Computed properties of CsNa3Se6 (Cm)

This crystal was derived from Rb2Se3 (Cmc21) by replacing 25% of the Rb by Cs in an ordered pattern, then replacing Rb by Na.

Method
The geometry is from PBEsol (VASP, 450 eV cutoff) under symmetry constraints. Single-point runs followed with the hybrid HSE06@PBE (GPAW). Values from the machine-learned potential PET-MAD-S 1.6 follow a separate relaxation.

Computing times, on virtual CPUs of a shared server
Method | k-points | One run
PBEsol (VASP) | 4×4×3 | not given
HSE06@PBE (GPAW) | 2×2×2 | 77 s on 2 CPUs
PET-MAD-S 1.6 | n/a | under 1 s on 1 CPU
One run is the wall time to compute the 10-atom cell from scratch, at fixed geometry with those k-points, plus any analysis of its bands, orbitals and charges, which differs between methods.

The cell's proportions changed by 23% as it relaxed. In PBEsol, the valence edge lies off the points of symmetry and was only roughly located, which at times puts the hole mass 10% or more off.

Structure
The crystal is monoclinic, Cm (No. 8), with a = 9.873 Å, b = 7.382 Å, c = 7.633 Å, β = 101.3°. Its sites are Se 4b (0.313, 0.245, 0.836), 4b (0.198, 0.249, 0.300), 2a (0.178, 0, 0.498), 2a (0.814, 0, 0.033); Cs 2a (0.535, 0, 0.609); Na 2a (0.463, 0, 0.120), 2a (0.110, 0, 0.991), 2a (0.879, 0, 0.531).

Stability
At 0 K, PET-MAD-S 1.6 finds a vibration that is very soft or unstable.

Properties
Property | Method and value
Band gap (eV) | PBEsol gives 0.75, HSE06@PBE gives 1.47
Formation energy (eV/atom) | PBEsol gives −0.678, PET-MAD-S 1.6 gives −0.828
Volume per atom (Å³) | PBEsol gives 27.28, PET-MAD-S 1.6 gives 28.83
Bulk modulus (GPa) | PET-MAD-S 1.6 gives 19
Harmonic-mean hole mass (m_e) | PBEsol gives 1.36

In PBEsol the gap is indirect; the valence edge is mainly Se p; the conduction edge is mainly Se p.